Relaxed structures: Cu3AsS4

In Cu3AsS4, one As atom in 4 was replaced by Mo or W. All runs used one cell of 32 atoms, in which the atoms and the lattice relaxed.

Mo substituting for As in Cu3AsS4 (P-43m), 1 in 4, relaxed in r2SCAN (our DFT code):
{"group": "I-43m", "cell": {"a": 10.534}, "sites": [["As", "6b", 0, 0, 0.5], ["Cu", "24g", 0.0017, 0.2523, 0.7477], ["Mo", "2a", 0, 0, 0], ["S", "8c", 0.123, 0.123, 0.877], ["S", "24g", 0.1254, 0.1254, 0.3704]]}

Mo substituting for As in Cu3AsS4 (P-43m), 1 in 4, relaxed in PBEsol (our DFT code):
{"group": "I-43m", "cell": {"a": 10.452}, "sites": [["As", "6b", 0, 0, 0.5], ["Cu", "24g", 0.0019, 0.2521, 0.7479], ["Mo", "2a", 0, 0, 0], ["S", "8c", 0.1237, 0.1237, 0.8763], ["S", "24g", 0.1268, 0.1268, 0.369]]}

Mo substituting for As in Cu3AsS4 (P-43m), 1 in 4, relaxed in optPBE-vdW (VASP):
{"group": "I-43m", "cell": {"a": 10.718}, "sites": [["As", "6b", 0, 0, 0.5], ["Cu", "24g", 0.001, 0.2529, 0.7471], ["Mo", "2a", 0, 0, 0], ["S", "8c", 0.1218, 0.1218, 0.8782], ["S", "24g", 0.1263, 0.1263, 0.3693]]}

Mo substituting for As in Cu3AsS4 (P-43m), 1 in 4, relaxed in r2SCAN+SOC (our DFT code):
{"group": "I-43m", "cell": {"a": 10.535}, "sites": [["As", "6b", 0, 0, 0.5], ["Cu", "24g", 0.0016, 0.2523, 0.7477], ["Mo", "2a", 0, 0, 0], ["S", "8c", 0.123, 0.123, 0.877], ["S", "24g", 0.1255, 0.1255, 0.3704]]}

Mo substituting for As in Cu3AsS4 (P-43m), 1 in 4, relaxed in HSE06 (our DFT code) (doubtful: a missing or small moment may come from starting with too little spin, or none):
{"group": "I-43m", "cell": {"a": 10.593}, "sites": [["As", "6b", 0, 0, 0.5], ["Cu", "24g", 0.0021, 0.253, 0.747], ["Mo", "2a", 0, 0, 0], ["S", "8c", 0.121, 0.121, 0.879], ["S", "24g", 0.1216, 0.1216, 0.374]]}

W substituting for As in Cu3AsS4 (P-43m), 1 in 4, relaxed in r2SCAN (our DFT code):
{"group": "I-43m", "cell": {"a": 10.543}, "sites": [["As", "6b", 0, 0, 0.5], ["Cu", "24g", 0.0007, 0.2534, 0.7466], ["S", "8c", 0.1225, 0.1225, 0.8775], ["S", "24g", 0.1254, 0.1254, 0.3701], ["W", "2a", 0, 0, 0]]}

W substituting for As in Cu3AsS4 (P-43m), 1 in 4, relaxed in PBEsol (our DFT code):
{"group": "I-43m", "cell": {"a": 10.46}, "sites": [["As", "6b", 0, 0, 0.5], ["Cu", "24g", 0.0012, 0.253, 0.747], ["S", "8c", 0.1234, 0.1234, 0.8766], ["S", "24g", 0.1267, 0.1267, 0.3688], ["W", "2a", 0, 0, 0]]}

W substituting for As in Cu3AsS4 (P-43m), 1 in 4, relaxed in optPBE-vdW (VASP):
{"group": "I-43m", "cell": {"a": 10.731}, "sites": [["As", "6b", 0, 0, 0.5], ["Cu", "24g", 0.0003, 0.2544, 0.2544], ["S", "8c", 0.1213, 0.1213, 0.8787], ["S", "24g", 0.1263, 0.1263, 0.369], ["W", "2a", 0, 0, 0]]}

W substituting for As in Cu3AsS4 (P-43m), 1 in 4, relaxed in r2SCAN+SOC (our DFT code):
{"group": "I-43m", "cell": {"a": 10.542}, "sites": [["As", "6b", 0, 0, 0.5], ["Cu", "24g", 0.0007, 0.2533, 0.7467], ["S", "8c", 0.1225, 0.1225, 0.8775], ["S", "24g", 0.1254, 0.1254, 0.3702], ["W", "2a", 0, 0, 0]]}

W substituting for As in Cu3AsS4 (P-43m), 1 in 4, relaxed in HSE06 (our DFT code):
{"group": "I-43m", "cell": {"a": 10.613}, "sites": [["As", "6b", 0, 0, 0.5], ["Cu", "24g", 0.0006, 0.2545, 0.7455], ["S", "8c", 0.1206, 0.1206, 0.8794], ["S", "24g", 0.1217, 0.1217, 0.3731], ["W", "2a", 0, 0, 0]]}
